Relaxed structures: MgZn4Te5

One point defect at a time was put into MgZn4Te5: Te vacancy (site 3 of 5); Te vacancy (site 4 of 5). The perfect cell has 30 atoms. Its lattice was held, and the atoms relaxed.

MgZn4Te5 (Cm), relaxed in r2SCAN:
{"group": "Cm", "cell": {"a": 7.56, "b": 4.365, "c": 18.092, "beta": 98.01}, "sites": [["Mg", "2a", 0.4997, 0, 0.4989], ["Te", "2a", 0.0487, 0, 0.146], ["Te", "2a", 0.1499, 0.5, 0.9501], ["Te", "2a", 0.2515, 0, 0.7542], ["Te", "2a", 0.3528, 0.5, 0.5584], ["Te", "2a", 0.4474, 0, 0.3426], ["Zn", "2a", 0.0978, 0, 0.2936], ["Zn", "2a", 0.1994, 0.5, 0.098], ["Zn", "2a", 0.3005, 0, 0.902], ["Zn", "2a", 0.4022, 0.5, 0.7063]]}

A neutral Te vacancy (site 3 of 5) in MgZn4Te5 (Cm), 30-atom cell, relaxed in r2SCAN:
29
Lattice="0 -7.5602 0 -6.5474 -3.7801 0 2.1825 -1.26 -17.9158" pbc="T T T"
Te -4.365 -10.081 -16.991
Te -2.185 -6.299 -17.001
Te 0 -2.52 -16.991
Zn -4.364 -7.562 -16.121
Zn -0.006 -7.557 -16.122
Zn -2.18 -3.78 -16.121
Te -4.364 -7.59 -13.426
Te -0.026 -7.545 -13.426
Te -2.156 -3.766 -13.426
Zn -4.364 -5.041 -12.893
Zn -2.182 -8.82 -12.443
Zn 0 -5.04 -12.443
Te -2.182 -8.821 -9.837
Te 0.001 -5.04 -9.837
Mg -4.365 -10.584 -9.065
Mg -2.617 -6.049 -9.065
Mg 0.436 -2.268 -9.065
Te -4.366 -10.093 -6.22
Te -2.195 -6.293 -6.219
Te 0.011 -2.513 -6.22
Zn -4.366 -7.551 -5.329
Zn 0.007 -7.564 -5.328
Zn -2.191 -3.784 -5.329
Te -4.365 -7.568 -2.64
Te -0.005 -7.557 -2.64
Te -2.176 -3.776 -2.64
Zn -2.182 -8.82 -1.766
Zn -4.364 -5.041 -1.782
Zn 0 -5.041 -1.766

A neutral Te vacancy (site 3 of 5) in MgZn4Te5 (Cm), 30-atom cell, relaxed in PBEsol:
29
Lattice="0 -7.5008 0 -6.4959 -3.7504 0 2.1653 -1.2501 -17.8076" pbc="T T T"
Te -4.331 -9.996 -16.884
Te -2.164 -6.251 -16.898
Te -0.005 -2.503 -16.884
Zn -4.329 -7.492 -16.011
Zn 0.002 -7.502 -16.013
Zn -2.172 -3.756 -16.011
Te -4.329 -7.522 -13.334
Te -0.018 -7.491 -13.335
Te -2.146 -3.741 -13.334
Zn -4.329 -5.002 -12.686
Zn -2.164 -8.751 -12.382
Zn 0.001 -5.001 -12.382
Te -2.165 -8.753 -9.782
Te 0.002 -5 -9.782
Mg -4.331 -10.512 -9.04
Mg -2.604 -5.997 -9.039
Mg 0.443 -2.244 -9.04
Te -4.333 -10.016 -6.198
Te -2.18 -6.242 -6.198
Te 0.012 -2.491 -6.198
Zn -4.332 -7.493 -5.305
Zn 0.006 -7.504 -5.301
Zn -2.173 -3.753 -5.305
Te -4.331 -7.51 -2.633
Te -0.006 -7.498 -2.629
Te -2.158 -3.746 -2.633
Zn -2.166 -8.751 -1.75
Zn -4.329 -5.002 -1.77
Zn 0 -5 -1.75

A neutral Te vacancy (site 4 of 5) in MgZn4Te5 (Cm), 30-atom cell, relaxed in r2SCAN:
29
Lattice="0 -7.5602 0 -6.5474 -3.7801 0 2.1825 -1.26 -17.9158" pbc="T T T"
Te 0.029 -9.867 -17.011
Te -2.239 -6.09 -17.016
Te -4.38 -9.732 -16.799
Zn -0.057 -7.334 -16.221
Zn -2.154 -3.556 -16.225
Zn -4.378 -7.123 -15.666
Te 0.033 -7.636 -13.558
Te -2.246 -3.859 -13.561
Zn -4.381 -5.833 -13.525
Zn -1.654 -9.195 -12.4
Zn -0.559 -5.413 -12.394
Te -4.385 -5.294 -10.347
Te -2.205 -8.958 -9.9
Te -0.012 -5.175 -9.893
Mg -4.382 -10.437 -9.041
Mg -2.317 -6.362 -8.916
Mg 0.097 -2.576 -8.907
Te -4.375 -10.058 -6.198
Te -2.214 -6.258 -6.116
Te -0.009 -2.462 -6.105
Zn -4.392 -7.534 -5.235
Zn -0.001 -7.476 -5.222
Zn -2.205 -3.726 -5.233
Te -4.387 -7.446 -2.581
Te -0.014 -7.371 -2.567
Te -2.196 -3.654 -2.579
Zn -2.175 -8.684 -1.738
Zn -4.403 -4.908 -1.744
Zn -0.018 -4.839 -1.578

A neutral Te vacancy (site 4 of 5) in MgZn4Te5 (Cm), 30-atom cell, relaxed in PBEsol:
29
Lattice="0 -7.5008 0 -6.4959 -3.7504 0 2.1653 -1.2501 -17.8076" pbc="T T T"
Te 0.04 -9.787 -16.9
Te -2.23 -6.04 -16.906
Te -4.344 -9.641 -16.692
Zn -0.056 -7.269 -16.117
Zn -2.135 -3.521 -16.122
Zn -4.342 -7.075 -15.562
Te 0.06 -7.578 -13.481
Te -2.256 -3.832 -13.485
Zn -4.348 -5.813 -13.408
Zn -1.639 -9.118 -12.336
Zn -0.558 -5.365 -12.329
Te -4.352 -5.278 -10.378
Te -2.191 -8.9 -9.844
Te -0.011 -5.144 -9.835
Mg -4.348 -10.396 -9.001
Mg -2.318 -6.311 -8.868
Mg 0.114 -2.554 -8.856
Te -4.34 -9.973 -6.163
Te -2.2 -6.199 -6.072
Te -0.007 -2.43 -6.057
Zn -4.357 -7.471 -5.197
Zn 0.001 -7.406 -5.183
Zn -2.19 -3.687 -5.195
Te -4.351 -7.385 -2.56
Te -2.18 -3.62 -2.558
Te -0.015 -7.303 -2.546
Zn -2.155 -8.612 -1.718
Zn -4.371 -4.867 -1.728
Zn -0.018 -4.793 -1.558
